Computed properties of PbHg4S4Se (R3m)

This crystal was modelled from CdZn4S4Se (R3m; itself made from ZnS by substitution) by replacing Zn by Hg, then replacing Cd by Pb.

How was it computed?
The geometry is from r2SCAN (our DFT code, 500 eV cutoff) under symmetry constraints. Single-point runs followed with the hybrid HSE06 (VASP). Values from PBEsol (our DFT code) follow a separate relaxation.

Computing times, on virtual CPUs of a shared AMD EPYC server
Method | k-points | One run
r2SCAN (our DFT code) | 7×7×7 | 3.2 min on 1 CPU
r2SCAN (VASP) | 7×7×7 | not given
PBEsol (our DFT code) | 7×7×7 | 1.8 min on 1 CPU
TPSSh (VASP) | 4×4×4 | not given
HSE06 (VASP) | 4×4×4 | not given
One run is the wall time to compute the 10-atom cell from scratch, at fixed geometry with those k-points, plus any analysis of its bands, orbitals and charges, which differs between methods.

A machine-learned potential finds that this structure, once disturbed, distorts and gains at least 31 meV per atom. Spin-orbit coupling is left out of the properties listed below, though the crystal holds Hg and Pb. The formation energy's elemental references include the S8 molecule.

Where are the atoms?
The crystal is trigonal (R3m). Its primitive cell in fractional coordinates:
a, b, c = 4.229, 4.229, 18.426 Å; α, β, γ = 96.59°, 90°, 60°
S 0.9117 0.1766 0.2649
S 0.5166 0.9668 0.4501
S 0.7882 0.4235 0.6353
S 0.0594 0.8812 0.8218
Hg 0.2581 0.4838 0.2258
Hg 0.8632 0.2735 0.4103
Hg 0.4681 0.0638 0.5956
Hg 0.74 0.5199 0.7799
Se 0.3086 0.3829 0.0743
Pb 0.0027 0.9945 0.9918

What does the calculation predict?
Property | Method and value
Band gap (eV) | r2SCAN gives 0.26, HSE06 gives 0.81, PBEsol gives 0.03
Formation energy (eV/atom) | r2SCAN gives −0.256, PBEsol gives −0.200
Volume per atom (Å³) | r2SCAN gives 28.28, PBEsol gives 27.49
Highest TO phonon at Γ (cm⁻¹) | r2SCAN gives 248, PBEsol gives 254

The r2SCAN gap is so narrow that the bands may be crossed or inverted. mBJ in the program VASP has no result, as it failed a test of convergence.

What is known of its stability?
At 0 K, r2SCAN finds a vibration that is very soft or unstable.